Relaxed structures: ScSbSeTe2

One point defect at a time was put into a sheet of ScSbSeTe2: Sb-on-Sc antisite; Te vacancy (next to 3 Sc); Se-on-Sb antisite. The perfect cell has 35 atoms. Its lattice was held, and the atoms relaxed.

A sheet of ScSbSeTe2, relaxed in PBEsol (GPAW):
35
Lattice="10.149 -3.5157 0 -2.0298 10.5471 0 0 0 19.996" pbc="T T F"
Te 6.089 -1.172 6.586
Te 0 2.344 6.586
Te 4.06 2.344 6.586
Te 8.119 2.344 6.586
Te 2.03 5.86 6.586
Te 6.089 5.86 6.586
Te 0 9.375 6.586
Sb 0 0 8.335
Sb 4.06 0 8.335
Sb 8.119 0 8.335
Sb 2.03 3.516 8.335
Sb 6.089 3.516 8.335
Sb 0 7.031 8.335
Sb 4.06 7.031 8.335
Se 8.119 -2.344 10.232
Se 2.03 1.172 10.232
Se 6.089 1.172 10.232
Se 0 4.688 10.232
Se 4.06 4.688 10.232
Se 8.119 4.688 10.232
Se 2.03 8.203 10.232
Sc 6.089 -1.172 11.85
Sc 0 2.344 11.85
Sc 4.06 2.344 11.85
Sc 8.119 2.344 11.85
Sc 2.03 5.86 11.85
Sc 6.089 5.86 11.85
Sc 0 9.375 11.85
Te 0 0 13.414
Te 4.06 0 13.414
Te 8.119 0 13.414
Te 2.03 3.516 13.414
Te 6.089 3.516 13.414
Te 0 7.031 13.414
Te 4.06 7.031 13.414

A neutral Sb-on-Sc antisite in a sheet of ScSbSeTe2, 35-atom cell, relaxed in PBEsol (GPAW):
35
Lattice="10.149 -3.5157 0 -2.0298 10.5471 0 0 0 19.996" pbc="T T F"
Te 6.134 -1.206 6.543
Te 1.978 5.838 6.543
Te 0.007 9.431 6.543
Te 0 2.344 6.569
Te 8.112 2.337 6.583
Te 4.057 2.353 6.583
Te 6.099 5.857 6.583
Sb 0.026 0.009 8.315
Sb 4.046 0.009 8.331
Sb 8.114 -0.027 8.315
Sb 2.009 3.533 8.315
Sb 6.089 3.516 8.313
Sb -0.001 7.015 8.331
Sb 4.074 7.038 8.331
Se 7.977 -2.425 10.174
Se 2.171 1.09 10.174
Se 6.122 1.162 10.241
Se 4.034 4.664 10.241
Se 8.111 4.721 10.241
Se 0.001 4.851 10.174
Se 2.03 8.203 10.23
Sc 6.054 -1.212 11.821
Sc 4.116 2.307 11.807
Sc 8.123 2.411 11.807
Sc 6.03 5.829 11.807
Sc 2.013 5.91 11.821
Sc 0.053 9.365 11.821
Sb 0 2.344 12.151
Te 4.074 -0.001 13.433
Te 6.089 3.516 13.435
Te -0.006 7.044 13.433
Te 4.052 7.02 13.433
Te 8.005 0.075 13.495
Te 2.152 3.577 13.495
Te 8.111 6.895 13.495

A neutral Te vacancy (next to 3 Sc) in a sheet of ScSbSeTe2, 35-atom cell, relaxed in PBEsol (GPAW):
34
Lattice="10.149 -3.5157 0 -2.0298 10.5471 0 0 0 19.996" pbc="T T F"
Te 6.001 -1.149 6.539
Te -0.05 2.305 6.545
Te 8.144 2.255 6.539
Te 4.124 2.409 6.539
Te 6.148 5.835 6.545
Te -0.008 9.438 6.545
Te 2.03 5.86 6.603
Sb 8.047 -0.129 8.304
Sb 0 0 8.323
Sb 3.985 0.127 8.304
Sb 2.061 3.457 8.25
Sb 6.237 3.517 8.304
Sb -0.066 7.033 8.25
Sb 4.094 7.088 8.25
Se 6.089 1.172 10.235
Se 4.003 4.651 10.212
Se -0.004 4.755 10.212
Se 2.09 8.173 10.212
Se 8.246 -2.435 10.461
Se 1.888 1.108 10.461
Se 8.134 4.843 10.461
Sc -0.022 2.608 11.738
Sc 5.872 5.708 11.738
Sc 0.24 9.262 11.738
Sc 6.162 -1.195 11.856
Sc 4.003 2.292 11.856
Sc 8.103 2.419 11.856
Sc 2.03 5.86 11.873
Te 4.093 -0.032 13.452
Te 8.13 0.045 13.452
Te 1.985 3.506 13.46
Te 6.045 3.503 13.452
Te 4.09 6.998 13.46
Te 0.014 7.074 13.46

A neutral Se-on-Sb antisite in a sheet of ScSbSeTe2, 35-atom cell, relaxed in PBEsol (GPAW):
35
Lattice="10.149 -3.5157 0 -2.0298 10.5471 0 0 0 19.996" pbc="T T F"
Te -0.001 2.729 6.443
Te 5.756 5.666 6.443
Te 0.334 9.183 6.443
Te 6.102 -1.16 6.68
Se 0 0 6.697
Te 4.064 2.327 6.68
Te 8.102 2.349 6.68
Te 2.03 5.86 6.701
Sb 4.026 -0.005 8.425
Sb 8.14 -0.026 8.425
Sb 2.014 3.485 8.415
Sb 6.102 3.547 8.425
Sb 4.094 7.033 8.415
Sb -0.019 7.061 8.415
Se 8.109 -2.324 10.306
Se 2.053 1.171 10.306
Se 6.089 1.172 10.301
Se 0.009 4.703 10.317
Se 4.042 4.687 10.317
Se 8.107 4.668 10.306
Se 2.039 8.188 10.317
Sc 6.155 -1.188 11.885
Sc -0.007 2.33 11.853
Sc 4.013 2.296 11.885
Sc 8.101 2.409 11.885
Sc 2.03 5.86 11.914
Sc 6.105 5.86 11.853
Sc -0.008 9.388 11.853
Te 0 0 13.46
Te 4.071 -0.038 13.475
Te 8.146 0.029 13.475
Te 2.007 3.508 13.485
Te 6.051 3.525 13.475
Te 4.077 7.015 13.485
Te 0.005 7.055 13.485
